Relaxed structures from a DFT study of interstitial C in GeSi (F-43m)

They can include metastable forms and reference structures, such as a clean host or a free molecule. Learned potentials proposed many of the starting structures, and made any amorphous part.

A periodic cell (CGe27Si27, charge +2), relaxed in r2SCAN:
55
Lattice="-8.3202 0 8.3202 0 8.3202 8.3202 -8.3202 8.3202 0" pbc="T T T"
Ge -2.705 2.724 0.128
Ge -5.524 5.52 0.078
Ge -8.341 8.346 0.113
Ge -5.539 2.75 2.809
Ge -8.315 5.533 2.801
Ge -2.749 5.535 2.817
Ge -5.533 8.31 2.812
Si -4.146 4.138 4.175
Si -6.936 6.925 4.178
Si -9.703 9.675 4.155
Ge -5.544 5.533 5.537
Ge -11.077 11.071 5.543
Ge -8.326 8.311 5.555
Ge -8.3 13.915 5.642
Ge -11.049 5.474 5.679
Ge -13.93 8.333 5.67
Ge -5.47 11.034 5.695
Si -6.935 4.144 6.906
Si -4.152 6.926 6.896
Si -12.435 9.665 6.932
Si -6.971 9.714 6.943
Si -9.655 12.434 6.901
Si -9.72 6.968 6.961
Ge -5.581 2.703 8.247
Ge -2.684 5.56 8.207
Ge -5.509 8.379 8.247
Ge -8.361 5.499 8.286
Ge -11.089 8.317 8.387
Ge -8.326 11.086 8.367
Si -7.059 7.105 9.52
Si -12.333 12.36 9.462
Si -9.732 15.206 9.748
Si -9.643 4.147 9.794
Si -12.46 6.917 9.762
Si -15.22 9.721 9.768
Si -9.722 9.724 9.76
Si -4.16 9.659 9.758
Si -6.927 12.45 9.751
Ge -5.498 5.602 10.33
Ge -8.33 8.335 11.138
Ge -11.121 11.124 11.135
Ge -16.51 11.184 11.207
Ge -11.214 16.507 11.158
C -13.83 13.792 12.219
Si -9.679 6.911 12.512
Si -12.484 9.709 12.509
Si -6.915 9.683 12.514
Si -9.707 12.481 12.504
Si -15.059 12.579 12.744
Si -12.629 15.068 12.709
Ge -11.069 8.333 13.876
Ge -8.338 11.07 13.882
Si -9.689 9.682 15.3
Si -12.42 12.418 15.396
Si -15.256 15.245 15.39

A periodic cell (CGe27Si27, charge +4), relaxed in r2SCAN:
55
Lattice="-8.3202 0 8.3202 0 8.3202 8.3202 -8.3202 8.3202 0" pbc="T T T"
Ge -0.046 0.092 0.051
Ge -2.737 0.023 2.725
Ge -8.283 5.546 2.744
Ge -5.532 2.789 2.752
Ge -5.549 8.284 2.762
Si -4.151 4.124 4.157
Si -6.924 6.889 4.165
Si -9.679 9.696 4.178
Ge -5.53 5.543 5.54
Ge -10.917 5.571 5.496
Ge -8.317 8.292 5.537
Ge -11.076 11.101 5.539
Ge -5.589 0.081 5.595
Ge -8.298 2.773 5.551
Ge -2.755 8.291 5.567
Ge -5.582 10.865 5.59
Ge -8.322 13.918 5.611
Si -6.914 4.133 6.932
Si -4.157 6.89 6.937
Si -12.449 9.706 6.939
Si -9.689 12.447 6.927
Si -9.679 6.949 7.004
Si -7.013 9.608 7.026
Ge -8.31 5.509 8.328
Ge -11.105 8.328 8.342
Ge -5.529 8.288 8.337
Ge -13.858 11.082 8.308
Ge -11.055 13.865 8.29
Ge -8.344 11.089 8.353
Si -12.39 12.406 9.646
Si -9.724 4.115 9.704
Si -12.486 6.887 9.701
Si -6.987 6.941 9.722
Si -15.223 9.705 9.735
Si -9.723 9.677 9.736
Si -4.165 9.713 9.671
Si -6.917 12.457 9.683
Si -9.692 15.22 9.7
Ge -5.451 5.546 10.918
Ge -11.086 5.55 11.084
Ge -8.335 8.333 11.125
Ge -16.573 11.135 11.123
Ge -11.095 11.071 11.127
Si -9.643 12.432 12.428
Si -9.708 6.891 12.486
Si -12.463 9.612 12.472
Si -6.929 9.713 12.46
Si -12.574 15.174 12.619
Si -15.092 12.539 12.679
C -13.527 13.616 13.331
Si -12.655 12.582 15.032
Si -9.731 9.717 15.242
Si -15.302 15.328 15.303
Ge -11.159 11.17 16.53
Ge -13.912 13.912 16.61

A periodic cell (CGe27Si27), relaxed in r2SCAN:
55
Lattice="-8.3202 0 8.3202 0 8.3202 8.3202 -8.3202 8.3202 0" pbc="T T T"
Ge -5.539 2.814 2.739
Ge -8.349 10.987 2.743
Ge -5.544 8.286 2.762
Si -4.166 4.18 4.158
Si -6.948 6.923 4.151
Si -9.751 9.654 4.167
Ge -2.724 2.837 5.529
Ge -5.553 5.554 5.548
Ge -2.763 8.284 5.542
Ge -8.352 13.761 5.513
Ge -5.533 0.619 5.552
Ge -8.364 2.814 5.566
Ge -8.338 8.287 5.552
Ge -5.549 11.046 5.551
Si -6.939 4.177 6.935
Si -9.727 6.892 6.92
Si -4.154 6.921 6.944
Si -6.939 9.669 6.937
Si -12.359 9.901 7.044
Si -9.698 12.472 6.961
Ge -8.342 5.527 8.335
Ge -11.119 8.271 8.298
Ge -5.557 8.284 8.334
Ge -8.329 11.044 8.322
Ge -11.087 13.852 8.332
Ge -5.561 2.83 8.367
Ge -2.752 10.982 8.35
Ge -5.525 13.75 8.359
Si -9.713 4.109 9.706
Si -12.501 6.893 9.688
Si -6.926 6.89 9.722
Si -15.245 9.652 9.663
Si -9.716 9.655 9.701
Si -12.455 12.47 9.722
Si -6.969 12.456 9.707
Si -9.709 15.256 9.713
Si -4.173 9.647 9.753
Ge -11.087 5.528 11.073
Ge -8.316 8.269 11.102
Ge -11.093 11.042 11.09
Ge -13.9 13.764 11.071
Ge -8.331 13.844 11.088
Ge -11.216 16.534 11.217
Si -7.05 9.86 12.378
Si -15.29 12.374 12.448
Si -9.699 6.889 12.489
Si -12.481 9.669 12.481
Si -9.709 12.453 12.452
Si -12.646 14.97 12.667
Ge -11.054 13.748 13.896
C -13.789 15.396 13.952
Si -15.086 14.968 15.087
Si -9.668 9.646 15.252
Si -12.448 12.379 15.289
Ge -16.524 16.531 16.526

A periodic cell (CGe27Si27, atomic moments summing to 1 μB), relaxed in r2SCAN:
55
Lattice="-8.3202 0 8.3202 0 8.3202 8.3202 -8.3202 8.3202 0" pbc="T T T"
Ge -2.763 5.519 2.765
Ge -5.547 8.277 2.768
Ge -8.372 10.957 2.754
Si -4.167 4.167 4.163
Si -6.947 6.913 4.161
Si -9.777 9.648 4.193
Ge -5.205 0.679 5.219
Ge -2.764 8.275 5.55
Ge -8.332 13.762 5.509
Ge -5.557 5.536 5.555
Ge -8.34 8.282 5.556
Ge -5.549 11.029 5.555
Ge -11.029 11.172 5.566
Si -6.942 4.154 6.942
Si -9.72 6.892 6.938
Si -4.162 6.911 6.946
Si -6.945 9.663 6.947
Si -12.364 9.876 7.033
Si -9.685 12.504 6.968
Ge -8.338 5.51 8.34
Ge -11.105 8.283 8.312
Ge -5.556 8.28 8.34
Ge -8.324 11.062 8.323
Ge -5.506 13.767 8.337
Ge -11.087 13.863 8.345
Ge -2.75 10.96 8.373
Ge -13.888 11.111 8.363
Si -9.712 4.101 9.716
Si -12.487 6.896 9.697
Si -6.933 6.889 9.723
Si -15.254 9.64 9.675
Si -9.703 9.67 9.708
Si -12.464 12.46 9.718
Si -6.97 12.504 9.683
Si -9.718 15.285 9.716
Si -4.191 9.649 9.773
Ge -5.569 11.169 11.026
Ge -8.308 8.28 11.107
Ge -11.094 11.047 11.096
Ge -13.929 13.736 11.073
Ge -8.347 13.864 11.085
Ge -11.256 16.527 11.255
Si -7.026 9.867 12.369
Si -9.693 6.894 12.49
Si -12.477 9.659 12.481
Si -15.302 12.344 12.455
Si -9.716 12.46 12.466
Si -12.669 14.954 12.669
Ge -8.359 11.106 13.888
Ge -11.069 13.74 13.932
C -13.903 15.464 13.903
Si -15.139 15.02 15.136
Si -9.673 9.64 15.257
Si -12.45 12.348 15.306
Ge -16.54 16.528 16.541

A periodic cell (CGe27Si27, charge -2), relaxed in r2SCAN:
55
Lattice="-8.3202 0 8.3202 0 8.3202 8.3202 -8.3202 8.3202 0" pbc="T T T"
Si -9.257 7.646 1.656
C -7.989 9.009 2.442
Ge -8.279 5.721 2.713
Ge -5.544 2.837 2.758
Ge -2.668 5.364 2.784
Ge -2.844 0.077 2.864
Ge -8.545 10.79 3.007
Si -7.213 7.645 3.699
Si -4.263 4.277 4.22
Si -10.044 9.79 4.492
Ge -5.752 5.851 5.35
Ge -8.328 13.681 5.446
Ge -8.28 2.861 5.484
Ge -2.748 8.244 5.54
Ge -5.505 11.001 5.506
Ge -8.415 8.398 5.611
Ge -3.009 2.923 5.772
Si -6.858 4.255 6.855
Si -4.145 6.831 6.918
Si -9.678 6.893 6.961
Si -6.927 9.709 6.966
Si -9.776 12.591 7.032
Si -12.616 9.699 7.062
Ge -8.299 5.458 8.337
Ge -11.052 8.31 8.302
Ge -5.518 8.271 8.291
Ge -2.724 11.007 8.289
Ge -8.31 11.153 8.309
Ge -5.642 2.851 8.413
Ge -10.907 14.161 8.524
Si -14.984 9.302 9.46
Si -12.409 12.572 9.632
Si -9.607 3.963 9.736
Si -12.256 6.753 9.654
Si -6.922 6.904 9.692
Si -9.673 9.733 9.693
Si -4.197 9.715 9.698
Si -6.932 12.566 9.696
Ge -13.485 8.23 10.976
Ge -8.304 8.302 11.073
Ge -11.033 11.18 11.053
Ge -13.891 13.774 11.069
Si -9.67 6.875 12.449
Si -12.331 9.712 12.435
Si -6.922 9.733 12.443
Si -15.275 12.279 12.392
Si -9.632 12.603 12.4
Si -12.511 15.206 12.444
Ge -5.534 8.304 13.818
Ge -11.073 13.865 13.844
Si -15.196 15.07 15.032
Si -9.646 9.716 15.122
Si -12.428 12.406 15.207
Ge -8.175 8.237 16.27
Ge -13.801 13.827 16.579

A periodic cell (CGe27Si27, charge -1, atomic moments summing to 0.5 μB), relaxed in r2SCAN:
55
Lattice="-8.3202 0 8.3202 0 8.3202 8.3202 -8.3202 8.3202 0" pbc="T T T"
Ge -2.81 2.822 0.028
Ge -0.029 2.822 2.813
Ge -2.793 5.564 2.794
Si -6.939 6.953 4.139
Si -9.723 9.684 4.123
Si -4.167 4.152 4.172
Ge -8.36 2.92 5.478
Ge -5.532 5.583 5.539
Ge -8.324 8.329 5.537
Ge -11.163 10.99 5.532
Ge -5.542 11.087 5.546
Ge -8.385 13.754 5.516
Si -6.939 4.227 6.935
Si -4.128 6.949 6.946
Si -9.73 6.966 6.932
Si -6.931 9.707 6.938
Si -9.773 12.385 6.907
Si -12.583 9.697 6.971
Ge -7.823 0.715 7.845
Ge -8.332 5.593 8.328
Ge -11.124 8.338 8.327
Ge -5.531 8.325 8.326
Ge -8.324 11.081 8.332
Ge -11.088 13.827 8.304
C -8.327 15.557 8.315
Ge -5.487 2.916 8.357
Ge -5.516 13.766 8.383
Si -9.54 15.116 9.537
Si -9.716 4.204 9.717
Si -12.503 6.939 9.706
Si -6.934 6.964 9.725
Si -9.723 9.714 9.723
Si -4.121 9.687 9.724
Si -12.458 12.568 9.742
Si -15.165 9.927 9.77
Si -6.903 12.397 9.776
Ge -10.972 16.552 10.97
Ge -5.533 5.6 11.128
Ge -8.328 8.335 11.12
Ge -13.887 8.351 11.067
Ge -11.102 11.12 11.099
Ge -8.298 13.839 11.095
Ge -5.528 10.998 11.161
Si -9.701 6.935 12.505
Si -12.468 9.707 12.482
Si -15.236 12.491 12.477
Si -9.75 12.574 12.452
Si -12.495 15.376 12.483
Si -6.97 9.702 12.57
Ge -11.136 13.925 13.847
Ge -11.052 8.348 13.898
Ge -14.086 16.556 14.076
Si -9.753 9.925 15.175
Si -12.475 12.496 15.238
Si -15.461 14.944 15.454

A periodic cell (CGe27Si27, charge +1, atomic moments summing to 0.5 μB), relaxed in r2SCAN:
55
Lattice="-8.3202 0 8.3202 0 8.3202 8.3202 -8.3202 8.3202 0" pbc="T T T"
Ge -5.534 2.825 2.719
Ge -8.354 10.969 2.744
Ge -2.759 5.509 2.759
Ge -5.541 8.278 2.769
Si -4.164 4.17 4.161
Si -6.94 6.913 4.157
Si -9.746 9.645 4.182
Ge -5.545 0.71 5.548
Ge -2.719 2.832 5.531
Ge -5.552 5.539 5.55
Ge -2.765 8.277 5.544
Ge -8.345 13.749 5.488
Ge -8.378 2.824 5.567
Ge -8.329 8.277 5.554
Ge -5.547 11.022 5.55
Si -6.938 4.169 6.938
Si -9.713 6.892 6.931
Si -4.158 6.912 6.939
Si -6.942 9.66 6.942
Si -9.69 12.482 6.966
Si -12.341 9.888 7.075
Ge -8.339 5.511 8.339
Ge -11.097 8.261 8.322
Ge -5.554 8.277 8.329
Ge -8.322 11.05 8.32
Ge -5.489 13.749 8.349
Ge -11.085 13.863 8.334
Ge -5.564 2.831 8.381
Ge -2.742 10.967 8.357
Si -9.707 4.096 9.71
Si -12.486 6.891 9.706
Si -6.93 6.89 9.713
Si -15.234 9.646 9.674
Si -4.18 9.642 9.746
Si -9.709 9.672 9.707
Si -12.451 12.482 9.731
Si -6.968 12.479 9.69
Si -9.709 15.264 9.71
Ge -8.326 8.258 11.092
Ge -11.095 11.049 11.096
Ge -13.93 13.751 11.074
Ge -8.333 13.861 11.084
Ge -11.209 16.553 11.212
Si -7.077 9.876 12.342
Si -9.705 6.889 12.486
Si -12.473 9.66 12.478
Si -15.287 12.343 12.451
Si -9.726 12.478 12.451
Si -12.626 14.974 12.632
Ge -11.068 13.747 13.931
C -13.857 15.451 13.884
Si -15.113 14.974 15.111
Si -9.671 9.642 15.241
Si -12.448 12.344 15.291
Ge -16.526 16.553 16.532

A periodic cell (CGe27Si27), relaxed in r2SCAN:
55
Lattice="-8.3202 0 8.3202 0 8.3202 8.3202 -8.3202 8.3202 0" pbc="T T T"
Ge -5.572 8.316 2.751
Ge -8.453 11.014 2.889
Si -4.287 4.311 4.048
Si -6.944 6.921 4.114
Si -9.884 9.452 4.344
Ge -5.599 5.6 5.549
Ge -5.579 11.081 5.534
Ge -2.763 3.417 5.552
Ge -8.293 8.215 5.556
C -10.924 9.878 5.724
Si -12.316 9.456 6.754
Si -6.91 4.119 6.914
Si -4.184 6.974 6.92
Si -6.976 9.69 6.897
Si -9.692 6.853 6.951
Si -9.597 12.725 7.036
Ge -13.759 11.014 8.193
Ge -8.324 0.021 8.321
Ge -8.318 5.454 8.331
Ge -11.092 8.217 8.345
Ge -5.594 8.324 8.312
Ge -8.373 11.069 8.271
Ge -2.803 11.08 8.317
Ge -5.575 13.844 8.306
Ge -2.8 5.646 8.364
Si -9.734 4.117 9.737
Si -12.529 6.921 9.7
Si -6.961 6.905 9.684
Si -15.264 9.741 9.703
Si -9.752 9.691 9.666
Si -4.18 9.688 9.7
Si -12.486 12.459 9.651
Si -6.967 12.452 9.674
Si -9.696 15.287 9.719
Ge -5.593 5.472 11.047
Ge -8.336 8.324 11.048
Ge -11.098 5.596 11.051
Ge -2.829 8.26 11.063
Ge -11.109 11.084 11.065
Ge -5.57 11.065 11.077
Ge -8.335 13.841 11.07
Si -12.532 15.177 12.432
Si -9.728 6.976 12.46
Si -12.508 9.715 12.454
Si -6.951 9.687 12.464
Si -15.309 12.458 12.474
Si -9.724 12.469 12.461
Ge -8.276 5.648 13.835
Ge -5.586 8.256 13.811
Ge -8.328 11.082 13.844
Ge -11.115 8.346 13.853
Ge -11.114 13.843 13.853
Si -9.718 9.718 15.247
Si -12.505 12.466 15.241
Si -15.25 15.287 15.265

A periodic cell (CGe27Si27, charge -1, atomic moments summing to 0.5 μB), relaxed in r2SCAN:
55
Lattice="-8.3202 0 8.3202 0 8.3202 8.3202 -8.3202 8.3202 0" pbc="T T T"
Ge -2.79 2.793 0.003
Ge -5.549 5.547 0.008
Ge -2.797 5.422 2.706
Ge -8.283 5.558 2.755
Si -4.202 4.073 4.107
Si -9.696 9.696 4.138
Si -6.884 6.922 4.164
C -2.963 7.144 5.368
Ge -8.282 2.847 5.548
Ge -5.556 5.46 5.519
Ge -11.093 5.57 5.53
Ge -8.297 8.309 5.522
Ge -11.087 11.075 5.528
Ge -8.295 13.796 5.559
Si -4.007 6.743 6.737
Si -6.928 4.179 6.932
Si -9.694 6.944 6.923
Si -12.482 9.7 6.918
Si -6.887 9.68 6.912
Si -9.667 12.41 6.955
Ge -5.436 8.218 8.175
Ge -5.546 2.769 8.304
Ge -8.307 5.55 8.312
Ge -11.091 8.315 8.314
Ge -8.293 11.008 8.338
Ge -11.056 13.836 8.299
Si -4.166 9.66 9.645
Si -12.505 12.552 9.639
Si -9.682 4.132 9.665
Si -12.45 6.913 9.711
Si -6.947 6.994 9.679
Si -15.216 9.68 9.703
Si -9.724 9.692 9.747
Si -6.923 12.449 9.699
Si -9.695 15.243 9.68
Ge -11.111 11.227 10.986
Ge -5.569 5.572 11.051
Ge -13.803 8.313 11.114
Ge -2.764 8.309 11.063
Ge -5.587 10.982 11.062
Ge -16.622 11.068 11.067
Ge -8.501 8.216 11.232
Si -12.535 9.937 12.349
Si -15.255 12.493 12.441
Si -7.013 9.665 12.481
Si -9.7 12.52 12.459
Si -12.491 15.263 12.454
Si -9.935 6.651 12.643
Ge -10.763 8.98 13.507
Ge -5.563 8.314 13.853
Ge -13.896 11.149 13.857
Si -12.478 12.507 15.242
Si -15.259 15.234 15.235
Si -9.61 9.858 15.316
Ge -8.312 8.311 16.618

A periodic cell (CGe27Si27, charge -2), relaxed in r2SCAN:
55
Lattice="-8.3202 0 8.3202 0 8.3202 8.3202 -8.3202 8.3202 0" pbc="T T T"
Ge -5.264 2.984 3.03
Si -9.717 9.759 4.119
Si -6.927 6.941 4.151
Si -3.585 5.084 4.512
C -2.697 6.639 4.855
Ge -2.815 2.918 5.407
Ge -8.329 8.353 5.504
Ge -5.526 11.021 5.526
Ge -5.589 5.613 5.63
Ge -3.069 8.246 5.751
Si -12.438 9.775 6.831
Si -6.934 4.101 6.883
Si -9.694 6.926 6.875
Si -9.658 12.494 6.883
Si -6.949 9.705 6.952
Si -4.385 6.984 7.207
Ge -8.307 5.494 8.238
Ge -11.074 8.356 8.226
Ge -2.775 10.899 8.188
Ge -2.768 5.545 8.284
Ge -13.843 11.058 8.286
Ge -8.295 11.147 8.326
Ge -5.497 13.805 8.307
Ge -8.273 16.551 8.279
Ge -5.697 8.371 8.533
Si -9.618 3.916 9.449
Si -12.379 6.9 9.614
Si -15.172 9.605 9.671
Si -9.694 9.716 9.666
Si -12.457 12.459 9.676
Si -9.677 15.211 9.697
Si -7.053 6.891 9.784
Si -4.187 9.765 9.777
Si -6.811 12.405 9.777
Ge -10.905 5.371 10.713
Ge -16.57 11.013 11.021
Ge -13.77 8.23 11.076
Ge -2.746 8.312 11.059
Ge -8.354 8.364 11.14
Ge -11.091 11.06 11.081
Ge -13.852 13.834 11.065
Ge -8.271 13.823 11.08
Si -9.504 6.603 12.186
Si -6.854 9.762 12.41
Si -15.166 12.377 12.437
Si -12.466 15.25 12.445
Si -12.463 9.669 12.486
Si -9.683 12.448 12.458
Ge -5.529 8.326 13.833
Ge -8.326 11.004 13.828
Ge -16.495 13.773 13.79
Ge -11.086 13.836 13.825
Si -9.701 9.528 15.156
Si -12.444 12.421 15.216
Si -15.182 15.192 15.208

A periodic cell (CGe27Si27, charge -2), relaxed in r2SCAN:
55
Lattice="-8.3202 0 8.3202 0 8.3202 8.3202 -8.3202 8.3202 0" pbc="T T T"
C -2.806 4.49 2.773
Ge -8.304 5.56 2.775
Ge -8.348 11.075 2.787
Ge -3.28 6.272 3.318
Si -3.971 3.858 3.94
Si -6.85 6.936 4.128
Si -9.66 9.636 4.194
Ge -5.312 5.474 5.29
Ge -8.298 2.824 5.585
Ge -11.104 5.55 5.568
Ge -8.277 8.218 5.564
Ge -11.073 10.997 5.578
Ge -5.574 11.138 5.568
Si -4.131 6.928 6.817
Si -6.953 4.321 6.922
Si -6.938 9.692 6.929
Si -9.73 12.486 6.901
Si -9.707 6.915 6.984
Si -12.52 9.722 6.954
Ge -8.328 0.024 8.319
Ge -5.599 2.836 8.276
Ge -2.783 5.566 8.29
Ge -5.572 8.205 8.254
Ge -11.087 8.367 8.293
Ge -8.309 11.126 8.297
Ge -2.795 11.057 8.339
Ge -13.828 5.585 8.386
Ge -8.487 5.436 8.462
Si -4.21 9.622 9.648
Si -6.998 6.906 9.684
Si -12.545 7.154 9.698
Si -15.297 9.8 9.677
Si -9.706 9.758 9.691
Si -12.499 12.509 9.68
Si -6.911 12.481 9.723
Si -9.708 15.261 9.7
Si -9.92 4.041 9.901
Ge -5.576 5.553 11.088
Ge -2.786 8.31 11.096
Ge -8.292 8.374 11.06
Ge -13.946 8.474 11.054
Ge -5.597 10.978 11.06
Ge -11.099 11.14 11.085
Si -9.656 7.159 12.543
Si -6.968 9.711 12.507
Si -12.495 9.78 12.484
Si -15.299 12.498 12.474
Si -9.699 12.506 12.49
Si -12.5 15.254 12.49
Ge -8.368 5.586 13.84
Ge -5.57 8.315 13.883
Ge -11.059 8.462 13.918
Si -9.693 9.787 15.283
Si -12.479 12.492 15.3
Si -15.264 15.245 15.279

A periodic cell (CGe27Si27, charge -1, atomic moments summing to 0.5 μB), relaxed in r2SCAN:
55
Lattice="-8.3202 0 8.3202 0 8.3202 8.3202 -8.3202 8.3202 0" pbc="T T T"
Ge -5.538 5.577 0.047
C -2.808 4.478 2.766
Ge -8.308 5.563 2.774
Ge -8.34 11.067 2.799
Ge -3.271 6.272 3.287
Si -3.979 3.845 3.952
Si -6.859 6.932 4.131
Si -9.656 9.622 4.195
Ge -5.335 5.474 5.324
Ge -8.299 2.83 5.568
Ge -11.105 5.552 5.566
Ge -8.274 8.222 5.572
Ge -11.047 10.993 5.583
Ge -5.574 11.132 5.566
Si -4.13 6.929 6.837
Si -6.944 4.291 6.918
Si -12.514 9.723 6.945
Si -6.941 9.697 6.93
Si -9.723 12.489 6.913
Si -9.711 6.914 6.98
Ge -8.328 0.029 8.322
Ge -5.585 2.838 8.281
Ge -2.777 5.567 8.297
Ge -5.578 8.217 8.252
Ge -11.088 8.365 8.296
Ge -8.316 11.113 8.304
Ge -2.81 11.061 8.331
Ge -8.46 5.46 8.448
Si -4.203 9.611 9.643
Si -6.986 6.912 9.695
Si -12.586 7.151 9.674
Si -15.297 9.806 9.672
Si -9.715 9.753 9.701
Si -12.497 12.514 9.687
Si -6.925 12.481 9.72
Si -9.705 15.265 9.701
Si -9.896 4.029 9.884
Ge -5.594 10.975 11.032
Ge -5.574 5.555 11.094
Ge -8.293 8.376 11.064
Ge -13.955 8.474 11.061
Ge -11.103 11.142 11.087
Ge -11.103 16.627 11.097
Si -6.955 9.719 12.502
Si -12.494 9.777 12.483
Si -15.294 12.501 12.478
Si -9.704 12.511 12.485
Si -12.497 15.253 12.49
Si -9.654 7.161 12.565
Ge -8.364 5.582 13.85
Ge -5.565 8.317 13.877
Ge -11.066 8.469 13.934
Si -9.682 9.802 15.287
Si -12.488 12.5 15.29
Si -15.27 15.258 15.27

A periodic cell (CGe64Si64), relaxed in r2SCAN:
129
Lattice="-11.0936 0 11.0936 0 11.0936 11.0936 -11.0936 11.0936 0" pbc="T T T"
Ge -2.747 2.749 0.002
Ge -5.545 2.749 2.802
Ge -8.305 5.552 2.774
Ge -11.086 8.336 2.755
Si -6.933 6.963 4.147
Si -9.707 9.726 4.145
Si -12.489 12.477 4.149
Si -4.163 4.164 4.162
Ge -2.797 2.755 5.544
Ge -8.301 2.89 5.489
Ge -11.105 5.595 5.537
Ge -5.531 5.591 5.529
Ge -8.32 8.347 5.538
Ge -11.097 11.103 5.542
Ge -11.109 16.593 5.529
Ge -13.883 8.335 5.555
Si -6.927 4.233 6.927
Si -9.712 6.97 6.927
Si -4.15 6.962 6.933
Si -12.493 9.727 6.932
Si -6.93 9.726 6.929
Si -15.29 12.479 6.949
Si -9.708 12.486 6.931
Si -12.499 15.232 6.931
Ge -8.314 0.721 8.323
Ge -11.157 2.893 8.34
Ge -5.476 2.904 8.3
Ge -13.867 5.554 8.337
Ge -8.32 5.599 8.321
Ge -2.765 5.563 8.307
Ge -11.101 8.347 8.321
Ge -5.538 8.348 8.32
Ge -13.88 11.108 8.327
Ge -8.32 11.105 8.321
Ge -11.099 13.866 8.322
Ge -8.319 16.629 8.32
Ge -11.135 19.342 8.303
Si -9.713 4.231 9.712
Si -12.49 6.962 9.708
Si -6.927 6.971 9.713
Si -15.271 9.705 9.69
Si -9.71 9.725 9.711
Si -4.145 9.726 9.708
Si -12.488 12.489 9.713
Si -6.93 12.485 9.711
Si -9.707 15.248 9.709
Si -15.216 15.322 9.726
Si -12.494 18.003 9.714
Si -17.906 12.751 9.824
Ge -11.108 5.59 11.109
Ge -5.534 5.597 11.105
Ge -13.883 8.338 11.1
Ge -8.32 8.348 11.103
Ge -2.754 8.338 11.088
Ge -16.666 11.098 11.066
Ge -11.101 11.104 11.102
Ge -5.542 11.102 11.1
Ge -13.874 13.879 11.097
Ge -8.322 13.864 11.101
Ge -11.098 16.627 11.1
Ge -5.532 16.591 11.109
Ge -8.312 19.329 11.14
Ge -8.338 2.903 11.162
Si -20.783 12.477 12.439
Si -12.41 20.829 12.412
Si -12.477 4.163 12.475
Si -15.259 6.926 12.474
Si -9.706 6.962 12.492
Si -18.046 9.706 12.457
Si -12.488 9.717 12.486
Si -6.932 9.726 12.497
Si -15.267 12.482 12.465
Si -9.713 12.488 12.49
Si -4.148 12.473 12.493
Si -6.929 15.227 12.502
Si -18.007 15.322 12.517
Si -12.489 15.257 12.489
Si -9.714 17.992 12.507
Si -15.239 18.071 12.494
Ge -11.093 2.754 13.839
Ge -16.636 8.339 13.847
Ge -13.868 5.547 13.863
Ge -8.332 5.563 13.877
Ge -11.102 8.336 13.881
Ge -5.552 8.337 13.888
Ge -19.406 11.108 13.852
Ge -13.869 11.115 13.865
Ge -8.327 11.108 13.883
Ge -16.637 13.879 13.859
Ge -11.096 13.88 13.874
Ge -13.866 16.66 13.868
Ge -13.865 22.164 13.869
Si -15.249 9.716 15.243
Si -18.021 12.489 15.244
Si -20.801 15.231 15.233
Si -15.245 15.256 15.244
Si -9.725 15.312 15.227
Si -18.019 18.003 15.241
Si -12.492 18.07 15.241
Si -12.478 6.925 15.256
Si -9.694 9.704 15.269
Si -12.472 12.485 15.262
Si -6.948 12.473 15.297
Si -15.32 20.828 15.325
Ge -13.855 8.336 16.63
Ge -16.633 11.104 16.631
Ge -19.41 13.866 16.635
Ge -13.861 13.88 16.638
Ge -16.634 16.626 16.637
Ge -19.427 19.345 16.604
Ge -11.079 11.094 16.656
Ge -16.796 22.149 16.803
Si -9.829 12.726 17.911
Si -12.468 9.704 18.038
Si -15.244 12.487 18.021
Si -18.023 15.247 18.027
Si -12.51 15.314 18.009
Si -20.825 17.976 18.001
Si -15.227 17.992 18.021
Si -18.192 20.575 18.212
Ge -13.852 11.107 19.407
Ge -16.633 13.863 19.413
Ge -16.591 19.329 19.426
C -19.348 21.054 19.482
Si -20.625 20.572 20.632
Si -12.438 12.474 20.787
Si -15.232 15.228 20.804
Si -18.002 17.976 20.825
Ge -22.025 22.148 22.029
